Relaxed structures: Sr3RuO6

One point defect at a time was put into Sr3RuO6: O vacancy (site 2 of 2); Sr vacancy. The perfect cell has 40 atoms. Its lattice was held, and the atoms relaxed.

A neutral O vacancy (site 2 of 2) in Sr3RuO6 (R-3), 40-atom cell, spin-polarized, relaxed in r2SCAN:
39
Lattice="4.9068 -2.833 7.5589 -4.9068 -2.833 7.5589 0 -5.6659 -7.5589" pbc="T T T"
O -0.933 -6.951 -2.985
O -0.6 -4.169 -2.959
O 1.705 -5.882 -2.9
Ru 0.036 -5.644 -1.865
O 0.631 -7.161 -0.804
O -1.59 -5.442 -0.823
O 0.987 -4.327 -0.813
Ru 0.067 -0.163 0.099
O 3.352 -8.247 1.044
O -3.941 -7.256 1.055
O 0.627 -1.547 1.166
Sr 0.911 -7.97 1.482
Sr -2.438 -5.32 1.469
Sr 1.551 -3.807 1.512
Sr 3.994 -6.22 2.335
Sr -1.567 -1.992 2.318
Sr -2.409 -8.848 2.364
O -0.987 -6.919 2.667
O 1.58 -5.937 2.715
O -0.584 -4.206 2.654
Ru -0.018 -5.676 3.787
O -1.612 -5.407 4.901
O 0.941 -4.426 4.931
O 0.554 -7.166 4.958
Sr 1.689 -9.303 5.173
Sr -4.016 -5.089 5.208
Sr 2.308 -2.535 5.195
Sr -1.57 -7.459 6.065
Sr 2.442 -6.006 6.073
Sr -0.955 -3.36 6.096
O -3.432 -2.944 6.349
O 3.908 -3.969 6.378
O -0.993 -7.012 8.375
O 1.597 -5.873 8.369
O -0.649 -4.187 8.384
Ru -0.005 -5.681 9.438
O 0.626 -7.169 10.49
O -1.611 -5.472 10.529
O 0.988 -4.372 10.524

A neutral O vacancy (site 2 of 2) in Sr3RuO6 (R-3), 40-atom cell, spin-polarized, relaxed in PBEsol:
39
Lattice="4.8738 -2.8139 7.511 -4.8738 -2.8139 7.511 0 -5.6277 -7.511" pbc="T T T"
O -0.936 -6.906 -2.971
O 1.697 -5.842 -2.887
O -0.6 -4.13 -2.941
Ru 0.035 -5.605 -1.855
O 0.628 -7.12 -0.798
O -1.586 -5.403 -0.814
O 0.989 -4.293 -0.804
Ru 0.065 -0.162 0.102
O 3.324 -8.193 1.047
O -3.909 -7.204 1.055
O 0.621 -1.547 1.166
Sr 0.901 -7.918 1.473
Sr -2.419 -5.284 1.465
Sr 1.544 -3.783 1.507
Sr -2.396 -8.793 2.342
Sr 3.971 -6.176 2.319
Sr -1.56 -1.98 2.297
O -0.581 -4.173 2.633
O -0.984 -6.881 2.651
O 1.576 -5.899 2.691
Ru -0.015 -5.639 3.763
O 0.555 -7.121 4.93
O -1.605 -5.369 4.875
O 0.941 -4.389 4.901
Sr 1.683 -9.24 5.142
Sr -3.992 -5.053 5.178
Sr 2.296 -2.514 5.161
Sr -1.562 -7.407 6.018
Sr 2.422 -5.966 6.037
Sr -0.944 -3.338 6.056
O 3.877 -3.944 6.336
O -3.409 -2.92 6.306
O -0.987 -6.963 8.315
O 1.602 -5.839 8.314
O -0.645 -4.144 8.325
Ru -0.005 -5.643 9.377
O 0.625 -7.136 10.427
O -1.614 -5.433 10.463
O 0.982 -4.345 10.46

A neutral Sr vacancy in Sr3RuO6 (R-3), 40-atom cell, spin-polarized, relaxed in r2SCAN:
39
Lattice="4.9068 -2.833 7.5589 -4.9068 -2.833 7.5589 0 -5.6659 -7.5589" pbc="T T T"
O -0.912 -6.558 -3.124
O 1.665 -5.822 -2.962
O -0.535 -3.973 -2.84
Ru 0.041 -5.575 -1.9
O 1.063 -4.281 -0.857
O 0.625 -6.927 -0.826
O -1.585 -5.396 -0.826
Ru 4.863 -8.49 0.03
O 3.297 -8.301 1.118
O 0.535 -1.49 1.129
O -4.019 -7.262 1.205
Sr 0.841 -8.055 1.372
Sr -2.46 -5.365 1.474
Sr 1.511 -3.768 1.481
Sr -2.491 -8.88 2.286
Sr -1.536 -1.997 2.314
Sr 3.94 -6.253 2.402
O 1.488 -6.012 2.53
O -0.945 -6.975 2.589
O -0.595 -4.25 2.587
Ru 0.005 -5.694 3.743
O -1.527 -5.556 4.707
O 1.072 -4.517 4.652
O 0.627 -7.153 4.889
Sr 1.6 -9.43 5.31
Sr 2.36 -2.468 5.274
Sr -3.882 -5.02 5.35
Sr -1.464 -7.61 6.101
Sr 2.449 -6.007 6.114
O -0.613 -9.863 6.463
O 3.898 -4.041 6.455
O -3.422 -2.995 6.576
O 1.588 -5.924 8.413
O -0.971 -7.041 8.465
O -0.626 -4.346 8.457
Ru -0.022 -5.714 9.487
O 0.608 -7.14 10.567
O -1.631 -5.502 10.568
O 0.981 -4.445 10.554

A neutral Sr vacancy in Sr3RuO6 (R-3), 40-atom cell, spin-polarized, relaxed in PBEsol:
39
Lattice="4.8738 -2.8139 7.511 -4.8738 -2.8139 7.511 0 -5.6277 -7.511" pbc="T T T"
O -0.908 -6.545 -3.094
O 1.655 -5.774 -2.948
O -0.543 -3.945 -2.832
Ru 0.04 -5.53 -1.889
O 0.625 -6.9 -0.823
O -1.576 -5.352 -0.818
O 1.054 -4.252 -0.844
Ru 4.828 -8.436 0.028
O 3.265 -8.245 1.121
O 0.532 -1.484 1.127
O -3.979 -7.215 1.193
Sr 0.836 -7.997 1.362
Sr -2.448 -5.323 1.473
Sr 1.513 -3.738 1.478
Sr -2.468 -8.827 2.26
Sr -1.533 -1.981 2.298
Sr 3.922 -6.205 2.372
O 1.491 -5.964 2.514
O -0.949 -6.928 2.573
O -0.589 -4.22 2.566
Ru 0.006 -5.661 3.715
O 1.057 -4.477 4.647
O -1.517 -5.509 4.703
O 0.625 -7.118 4.849
Sr 2.336 -2.449 5.249
Sr 1.601 -9.377 5.281
Sr -3.858 -4.984 5.306
Sr -1.456 -7.552 6.057
Sr 2.423 -5.963 6.065
O -0.612 -9.793 6.418
O 3.862 -4.018 6.406
O -3.39 -2.983 6.519
O -0.976 -6.99 8.398
O 1.58 -5.882 8.355
O -0.632 -4.287 8.41
Ru -0.02 -5.674 9.43
O 0.617 -7.12 10.499
O -1.62 -5.469 10.512
O 0.987 -4.407 10.496
